Relaxed structures: Cu2SnSiO6

In Cu2SnSiO6, every Sn atom was replaced by Zr or Pb. Each began in the structure of Cu2SnSiO6, and the atoms and the lattice relaxed within its symmetry.

Cu2PbSiO6 (R3), held on the lattice of Cu2SnSiO6, spin-polarized, relaxed in PBEsol (VASP):
{"group": "R3", "cell": {"a": 5.068, "c": 13.557}, "sites": [["Cu", "3a", 0, 0, 0.3516], ["Cu", "3a", 0, 0, 0.6394], ["O", "9b", 0.0202, 0.3827, 0.5827], ["O", "9b", 0.0829, 0.7066, 0.4245], ["Pb", "3a", 0, 0, 0.1371], ["Si", "3a", 0, 0, 0.8505]]}
